Tetragonal Ba2Sr2Mg4Si3Ge from first principles

This crystal was derived from BaSrMg2Si2 (P4mm) by replacing 25% of the Si by Ge in an ordered pattern.

How was it computed?
We optimised the atoms and lattice with plane-wave r2SCAN in our DFT code, keeping the symmetry. We then ran optB86b-vdW (VASP) on the result. For comparison we relaxed it with PBEsol (our DFT code) and the machine-learned potential PET-OMat-S.

Computing times, on virtual CPUs of a shared AMD EPYC server
Method | k-points | One run
r2SCAN (our DFT code) | 5×5×5 | 82 s on 1 CPU
PBEsol (our DFT code) | 5×5×5 | 39 s on 1 CPU
optB86b-vdW (VASP) | 5×5×5 | not given
HSE06 (our DFT code) | 5×5×5 | 75 s on 6 CPUs
PET-OMat-S | n/a | under 1 s on 1 CPU
One run is the wall time to compute the 12-atom cell from scratch, at fixed geometry with those k-points, plus any analysis of its bands, orbitals and charges, which differs between methods.

The density of states is a broadened average over interpolated bands, and can be 20% or more from the value at the Fermi level itself.

Where are the atoms?
Tetragonal, I4mm (No. 107), with a = 6.505 Å, c = 15.472 Å
Mg 8c (0.251, 0.251, 0.3284)
Ge 2a (0, 0, 0.2212)
Si 2a (0, 0, 0.7231), 4b (0, 1/2, 0.4315)
Sr 4b (0, 1/2, 0.1626)
Ba 2a (0, 0, 0.9999), 2a (0, 0, 0.5002)

What is known of its stability?
At 0 K, r2SCAN finds no imaginary vibration at the zone centre.

What does the calculation predict?
Property | r2SCAN | PBEsol | PET-OMat-S | optB86b-vdW
Formation energy (eV/atom) | −0.512 | −0.463 | −0.415 | n/a
Volume per atom (Å³) | 27.28 | 26.42 | 27.56 | n/a
Bulk modulus (GPa) | n/a | 41 | 36 | n/a
Density of states within 0.4 eV of E_F (states/eV per atom) | 0.10 | 0.16 | n/a | 0.15
Shear modulus (GPa) | n/a | 28 | 27 | n/a
Debye temperature from elasticity (K) | n/a | 306 | 300 | n/a

It has no band gap in r2SCAN. It has none in HSE06 either.